Relaxed structures: ScFeIrRh

One point defect at a time was put into ScFeIrRh: Ir-on-Sc antisite; Ir vacancy. The perfect cell has 32 atoms. Its lattice was held, and the atoms relaxed.

ScFeIrRh (F-43m), spin-polarized, relaxed in r2SCAN (VASP):
{"group": "F-43m", "cell": {"a": 6.216}, "sites": [["Fe", "4b", 0, 0, 0.5], ["Ir", "4c", 0.25, 0.25, 0.25], ["Rh", "4d", 0.25, 0.25, 0.75], ["Sc", "4a", 0, 0, 0]]}

A neutral Ir-on-Sc antisite in ScFeIrRh (F-43m), 32-atom cell, spin-polarized, relaxed in r2SCAN (VASP):
{"group": "F-43m", "cell": {"a": 12.432}, "sites": [["Fe", "4c", 0.25, 0.25, 0.25], ["Fe", "4d", 0.25, 0.25, 0.75], ["Fe", "24f", 0, 0, 0.2424], ["Ir", "4a", 0, 0, 0], ["Ir", "16e", 0.1246, 0.1246, 0.8754], ["Ir", "16e", 0.1246, 0.1246, 0.3754], ["Rh", "16e", 0.1253, 0.1253, 0.6253], ["Rh", "16e", 0.1268, 0.1268, 0.1268], ["Sc", "4b", 0, 0, 0.5], ["Sc", "24g", 0.0005, 0.25, 0.75]]}

A neutral Ir-on-Sc antisite in ScFeIrRh (F-43m), 32-atom cell, spin-polarized, relaxed in PBEsol (VASP):
{"group": "F-43m", "cell": {"a": 12.311}, "sites": [["Fe", "4c", 0.25, 0.25, 0.25], ["Fe", "4d", 0.25, 0.25, 0.75], ["Fe", "24f", 0, 0, 0.2426], ["Ir", "4a", 0, 0, 0], ["Ir", "16e", 0.1247, 0.1247, 0.3753], ["Ir", "16e", 0.1248, 0.1248, 0.8752], ["Rh", "16e", 0.1249, 0.1249, 0.6249], ["Rh", "16e", 0.1268, 0.1268, 0.1268], ["Sc", "4b", 0, 0, 0.5], ["Sc", "24g", 0.0007, 0.25, 0.75]]}

A neutral Ir vacancy in ScFeIrRh (F-43m), 32-atom cell, spin-polarized, relaxed in r2SCAN (VASP):
{"group": "F-43m", "cell": {"a": 12.432}, "sites": [["Fe", "16e", 0.1266, 0.1266, 0.8734], ["Fe", "16e", 0.1268, 0.1268, 0.3732], ["Ir", "4b", 0, 0, 0.5], ["Ir", "24g", 0.0023, 0.25, 0.25], ["Rh", "4c", 0.25, 0.25, 0.25], ["Rh", "4d", 0.25, 0.25, 0.75], ["Rh", "24f", 0, 0, 0.2523], ["Sc", "16e", 0.1163, 0.1163, 0.1163], ["Sc", "16e", 0.1252, 0.1252, 0.6252]]}

A neutral Ir vacancy in ScFeIrRh (F-43m), 32-atom cell, spin-polarized, relaxed in PBEsol (VASP):
{"group": "F-43m", "cell": {"a": 12.311}, "sites": [["Fe", "16e", 0.1269, 0.1269, 0.3731], ["Fe", "16e", 0.1276, 0.1276, 0.8724], ["Ir", "4b", 0, 0, 0.5], ["Ir", "24g", 0.0037, 0.25, 0.25], ["Rh", "4c", 0.25, 0.25, 0.25], ["Rh", "4d", 0.25, 0.25, 0.75], ["Rh", "24f", 0, 0, 0.2539], ["Sc", "16e", 0.1141, 0.1141, 0.1141], ["Sc", "16e", 0.1256, 0.1256, 0.6256]]}
